Relaxed structures: Ge3Si5

A uniaxial stress strained Ge3Si5 along [010]. Positive strain is tensile. Indices refer to the conventional cell of the ordered crystal (Cmm2). On the cubic axes of the simpler crystal in which Si and Ge aren't told apart, [010] is of the type <110>. The atoms and the rest of the lattice relaxed, so that the only stress is the imposed one.

Ge3Si5 (Cmm2), relaxed in AM05 (VASP):
{"group": "Cmm2", "cell": {"a": 7.816, "b": 7.825, "c": 5.529}, "sites": [["Ge", "2b", 0, 0.5, 0.5062], ["Ge", "4d", 0.247, 0, 0.2469], ["Si", "2a", 0, 0, 0.5061], ["Si", "4c", 0.25, 0.25, 0.9941], ["Si", "4e", 0, 0.2469, 0.7529]]}

Ge3Si5 (Cmm2), -1.6% uniaxial strain along [010], relaxed in r2SCAN (VASP):
{"group": "Cmm2", "cell": {"a": 7.682, "b": 7.807, "c": 5.547}, "sites": [["Ge", "2b", 0, 0.5, 0.4956], ["Ge", "4e", 0, 0.2472, 0.7517], ["Si", "2a", 0, 0, 0.4958], ["Si", "4c", 0.25, 0.25, 0.0061], ["Si", "4d", 0.2473, 0, 0.2465]]}

Ge3Si5 (Cmm2), -1.6% uniaxial strain along [010], relaxed in PBEsol (GPAW):
{"group": "Cmm2", "cell": {"a": 7.696, "b": 7.818, "c": 5.559}, "sites": [["Ge", "2b", 0, 0.5, 0.4958], ["Ge", "4e", 0, 0.247, 0.7517], ["Si", "2a", 0, 0, 0.4951], ["Si", "4c", 0.25, 0.25, 0.0067], ["Si", "4d", 0.2472, 0, 0.2462]]}

Ge3Si5 (Cmm2), -0.8% uniaxial strain along [010], relaxed in r2SCAN (VASP):
{"group": "Cmm2", "cell": {"a": 7.745, "b": 7.804, "c": 5.532}, "sites": [["Ge", "2b", 0, 0.5, 0.4949], ["Ge", "4e", 0, 0.2472, 0.7523], ["Si", "2a", 0, 0, 0.4954], ["Si", "4c", 0.25, 0.25, 0.0056], ["Si", "4d", 0.2473, 0, 0.2469]]}

Ge3Si5 (Cmm2), -0.8% uniaxial strain along [010], relaxed in PBEsol (GPAW):
{"group": "Cmm2", "cell": {"a": 7.758, "b": 7.814, "c": 5.542}, "sites": [["Ge", "2b", 0, 0.5, 0.495], ["Ge", "4e", 0, 0.2471, 0.7523], ["Si", "2a", 0, 0, 0.4947], ["Si", "4c", 0.25, 0.25, 0.0061], ["Si", "4d", 0.2471, 0, 0.2467]]}

Ge3Si5 (Cmm2), +0.8% uniaxial strain along [010], relaxed in r2SCAN (VASP):
{"group": "Cmm2", "cell": {"a": 7.799, "b": 7.869, "c": 5.502}, "sites": [["Ge", "2b", 0, 0.5, 0.5064], ["Ge", "4d", 0.2473, 0, 0.2466], ["Si", "2a", 0, 0, 0.5056], ["Si", "4c", 0.25, 0.25, 0.9953], ["Si", "4e", 0, 0.2473, 0.7521]]}

Ge3Si5 (Cmm2), +0.8% uniaxial strain along [010], relaxed in PBEsol (GPAW):
{"group": "Cmm2", "cell": {"a": 7.808, "b": 7.883, "c": 5.508}, "sites": [["Ge", "2b", 0, 0.5, 0.5066], ["Ge", "4d", 0.2472, 0, 0.2464], ["Si", "2a", 0, 0, 0.5063], ["Si", "4c", 0.25, 0.25, 0.9949], ["Si", "4e", 0, 0.247, 0.7522]]}

Ge3Si5 (Cmm2), +1.6% uniaxial strain along [010], relaxed in r2SCAN (VASP):
{"group": "Cmm2", "cell": {"a": 7.797, "b": 7.932, "c": 5.487}, "sites": [["Ge", "2b", 0, 0.5, 0.507], ["Ge", "4d", 0.2473, 0, 0.246], ["Si", "2a", 0, 0, 0.5061], ["Si", "4c", 0.25, 0.25, 0.9958], ["Si", "4e", 0, 0.2473, 0.7517]]}

Ge3Si5 (Cmm2), +1.6% uniaxial strain along [010], relaxed in PBEsol (GPAW):
{"group": "Cmm2", "cell": {"a": 7.804, "b": 7.946, "c": 5.491}, "sites": [["Ge", "2b", 0, 0.5, 0.5073], ["Ge", "4d", 0.2473, 0, 0.2458], ["Si", "2a", 0, 0, 0.5067], ["Si", "4c", 0.25, 0.25, 0.9954], ["Si", "4e", 0, 0.247, 0.7517]]}

Ge3Si5 (Cmm2), +1.6% uniaxial strain along [010], relaxed in AM05 (VASP):
{"group": "Cmm2", "cell": {"a": 7.81, "b": 7.95, "c": 5.496}, "sites": [["Ge", "2b", 0, 0.5, 0.5077], ["Ge", "4d", 0.2471, 0, 0.2457], ["Si", "2a", 0, 0, 0.507], ["Si", "4c", 0.25, 0.25, 0.9951], ["Si", "4e", 0, 0.2469, 0.7519]]}

Ge3Si5 (Cmm2), +1.6% uniaxial strain along [010], other dimensions held, relaxed in r2SCAN (VASP):
{"group": "Cmm2", "cell": {"a": 7.799, "b": 7.932, "c": 5.518}, "sites": [["Ge", "2b", 0, 0.5, 0.5069], ["Ge", "4d", 0.2473, 0, 0.2461], ["Si", "2a", 0, 0, 0.506], ["Si", "4c", 0.25, 0.25, 0.9958], ["Si", "4e", 0, 0.2473, 0.7517]]}

Ge3Si5 (Cmm2), +1.6% uniaxial strain along [010], other dimensions held, relaxed in PBEsol (GPAW):
{"group": "Cmm2", "cell": {"a": 7.811, "b": 7.946, "c": 5.526}, "sites": [["Ge", "2b", 0, 0.5, 0.5072], ["Ge", "4d", 0.2473, 0, 0.2459], ["Si", "2a", 0, 0, 0.5066], ["Si", "4c", 0.25, 0.25, 0.9954], ["Si", "4e", 0, 0.247, 0.7518]]}
